Relaxed structures: PtNi3

One point defect at a time was put into PtNi3: Ni vacancy (site 3 of 3); Pt vacancy. The perfect cell has 32 atoms. Its lattice was held, and the atoms relaxed.

A neutral Ni vacancy (site 3 of 3) in PtNi3 (I4/mmm), 32-atom cell, spin-polarized, relaxed in r2SCAN:
31
Lattice="0 -7.2525 0 7.2525 0 0 -1.8131 -1.8131 7.2228" pbc="T T T"
Ni 1.828 -7.247 0.002
Ni 0.005 -5.425 0.002
Ni 3.621 -5.428 0.013
Ni 1.824 -3.631 0.013
Ni 5.43 -3.629 0.005
Ni 3.623 -1.823 0.005
Ni -0.001 -7.253 1.801
Ni 3.627 -7.252 1.807
Pt 1.833 -5.42 1.815
Pt 5.412 -5.411 1.811
Ni 0 -3.626 1.807
Pt 1.841 -1.841 1.811
Pt 5.419 -1.834 1.799
Ni 1.825 -7.257 3.613
Ni 5.428 -7.256 3.611
Ni -0.004 -5.428 3.613
Ni 3.629 -5.43 3.604
Ni 1.823 -3.623 3.604
Ni 5.431 -3.622 3.601
Ni -0.003 -1.825 3.611
Ni 3.63 -1.822 3.601
Pt 0.002 -7.25 5.395
Pt 3.626 -7.252 5.428
Ni 1.813 -5.44 5.435
Ni 5.44 -5.44 5.406
Pt 0 -3.626 5.428
Pt 3.625 -3.628 5.396
Ni 1.812 -1.812 5.406
Ni 5.439 -1.813 5.439
Ni 3.611 -9.063 7.219
Ni -1.81 -3.642 7.219

A neutral Ni vacancy (site 3 of 3) in PtNi3 (I4/mmm), 32-atom cell, spin-polarized, relaxed in PBEsol:
31
Lattice="0 -7.2053 0 7.2053 0 0 -1.8013 -1.8013 7.1926" pbc="T T T"
Ni 1.813 -7.201 0.006
Ni 5.393 -7.202 0.001
Ni 0.004 -5.393 0.006
Ni 3.599 -5.392 0.01
Ni 1.813 -3.607 0.01
Ni 5.394 -3.606 0.004
Ni 0.004 -1.813 0.001
Ni 3.599 -1.811 0.004
Ni 0 -7.206 1.795
Ni 3.603 -7.205 1.794
Pt 1.827 -5.378 1.808
Pt 5.377 -5.377 1.802
Ni 0 -3.602 1.794
Pt 1.828 -1.828 1.802
Pt 5.378 -1.828 1.794
Ni 1.81 -7.208 3.594
Ni 5.395 -7.208 3.59
Ni -0.003 -5.395 3.594
Ni 3.606 -5.393 3.592
Ni 1.812 -3.6 3.592
Ni 5.392 -3.6 3.587
Ni -0.003 -1.81 3.59
Ni 3.606 -1.813 3.587
Pt 0 -7.205 5.382
Pt 3.602 -7.205 5.396
Ni 1.801 -5.404 5.407
Ni 5.404 -5.404 5.391
Pt 0 -3.603 5.396
Pt 3.603 -3.602 5.386
Ni 1.801 -1.802 5.391
Ni 5.404 -1.802 5.409

A neutral Pt vacancy in PtNi3 (I4/mmm), 32-atom cell, spin-polarized, relaxed in r2SCAN:
31
Lattice="0 -7.2525 0 7.2525 0 0 -1.8131 -1.8131 7.2228" pbc="T T T"
Ni 3.633 -5.442 0.003
Ni 7.246 -5.444 0.001
Ni 1.81 -3.62 0.003
Ni 1.809 -0.006 0.001
Ni -0.002 -7.254 1.813
Ni 3.627 -7.256 1.787
Pt 1.819 -5.434 1.804
Pt 5.431 -5.433 1.824
Ni -0.003 -3.626 1.787
Ni 3.628 -3.624 1.839
Pt 1.82 -1.822 1.824
Pt 5.436 -1.817 1.775
Ni 5.432 -7.251 3.601
Ni 1.822 -7.245 3.616
Ni 0.008 -5.431 3.616
Ni 0.001 -1.821 3.601
Ni 3.621 -5.38 3.674
Ni 1.873 -3.632 3.674
Ni 5.386 -3.627 3.655
Ni 3.626 -1.866 3.655
Pt 0 -7.253 5.412
Pt 3.629 -7.256 5.411
Ni 1.84 -5.412 5.427
Ni 5.408 -5.408 5.421
Pt -0.003 -3.623 5.411
Ni 1.844 -1.844 5.421
Ni 5.414 -1.839 5.404
Ni 3.624 -5.4 7.176
Ni 1.853 -3.628 7.176
Ni 5.397 -3.623 7.17
Ni 3.63 -1.855 7.17

A neutral Pt vacancy in PtNi3 (I4/mmm), 32-atom cell, spin-polarized, relaxed in PBEsol:
31
Lattice="0 -7.2053 0 7.2053 0 0 -1.8013 -1.8013 7.1926" pbc="T T T"
Ni -0.002 -7.208 1.788
Ni 3.605 -7.208 1.783
Pt 1.809 -5.397 1.811
Pt 5.396 -5.397 1.805
Ni -0.003 -3.6 1.783
Ni 3.605 -3.601 1.81
Pt 1.808 -1.809 1.805
Pt 5.398 -1.807 1.79
Ni 1.812 -7.203 3.602
Ni 5.394 -7.199 3.589
Ni 0.002 -5.394 3.602
Ni 5.357 -3.607 3.638
Ni 0.006 -1.811 3.589
Ni 3.598 -1.849 3.638
Ni 3.601 -5.351 3.655
Ni 1.854 -3.605 3.655
Pt -0.003 -7.208 5.39
Pt 3.605 -7.207 5.39
Ni 1.83 -5.375 5.41
Ni 5.373 -5.372 5.401
Pt -0.002 -3.6 5.39
Ni 1.833 -1.832 5.401
Ni 5.372 -1.833 5.389
Ni 3.605 -5.364 7.148
Ni 1.841 -3.6 7.148
Ni 5.362 -3.601 7.146
Ni 3.605 -1.843 7.146
Ni 1.807 -7.208 7.19
Ni 5.397 -7.208 7.19
Ni -0.003 -5.398 7.19
Ni -0.003 -1.808 7.19
